Relaxed structures: PbCdSn2TeSe3

The Cd and Sn atoms of PbCdSn2TeSe3 were arranged in different patterns on the sites that they share. All patterns used one cell of 16 atoms with 6 of these sites, and the atoms and the lattice relaxed.

PbCdSn2TeSe3 (Fmmm), unstable to distortion according to a learned potential, relaxed in PBEsol (VASP):
{"group": "Fmmm", "cell": {"a": 8.459, "b": 12.103, "c": 16.912}, "sites": [["Cd", "8i", 0, 0, 0.1204], ["Pb", "8e", 0.25, 0.25, 0], ["Se", "8g", 0.2314, 0, 0], ["Se", "16m", 0, 0.2477, 0.1282], ["Sn", "8f", 0.25, 0.25, 0.25], ["Sn", "8i", 0, 0, 0.3825], ["Te", "8d", 0.25, 0, 0.25]]}

PbCdSn2TeSe3 (C2), relaxed in PBEsol (VASP):
{"group": "C2", "cell": {"a": 8.501, "b": 17.006, "c": 7.329, "beta": 125.09}, "sites": [["Cd", "2a", 0, 0.0011, 0], ["Cd", "2b", 0, 0.3684, 0.5], ["Pb", "2a", 0, 0.2522, 0], ["Pb", "2a", 0, 0.752, 0], ["Se", "4c", 0.2381, 0.2524, 0.5003], ["Se", "4c", 0.2475, 0.1205, 0.0005], ["Se", "4c", 0.2495, 0.8798, 0.0044], ["Sn", "2a", 0, 0.5003, 0], ["Sn", "2b", 0, 0.1293, 0.5], ["Sn", "2b", 0, 0.6307, 0.5], ["Sn", "2b", 0, 0.8689, 0.5], ["Te", "4c", 0.2492, 0.9959, 0.4821]]}

PbCdSn2TeSe3 (Pmm2), relaxed in r2SCAN (VASP):
{"group": "Pmm2", "cell": {"a": 4.278, "b": 6.137, "c": 8.547}, "sites": [["Cd", "1d", 0.5, 0.5, 0.2652], ["Pb", "1a", 0, 0, 0.4983], ["Se", "1b", 0, 0.5, 0.4817], ["Se", "1c", 0.5, 0, 0.2431], ["Se", "1c", 0.5, 0, 0.7541], ["Sn", "1a", 0, 0, 0.0062], ["Sn", "1d", 0.5, 0.5, 0.7415], ["Te", "1b", 0, 0.5, 0.0099]]}

PbCdSn2TeSe3 (Pmm2), relaxed in PBEsol (VASP):
{"group": "Pmm2", "cell": {"a": 4.233, "b": 6.059, "c": 8.431}, "sites": [["Cd", "1d", 0.5, 0.5, 0.2639], ["Pb", "1a", 0, 0, 0.4971], ["Se", "1b", 0, 0.5, 0.484], ["Se", "1c", 0.5, 0, 0.2438], ["Se", "1c", 0.5, 0, 0.7559], ["Sn", "1a", 0, 0, 0.0042], ["Sn", "1d", 0.5, 0.5, 0.7396], ["Te", "1b", 0, 0.5, 0.0115]]}
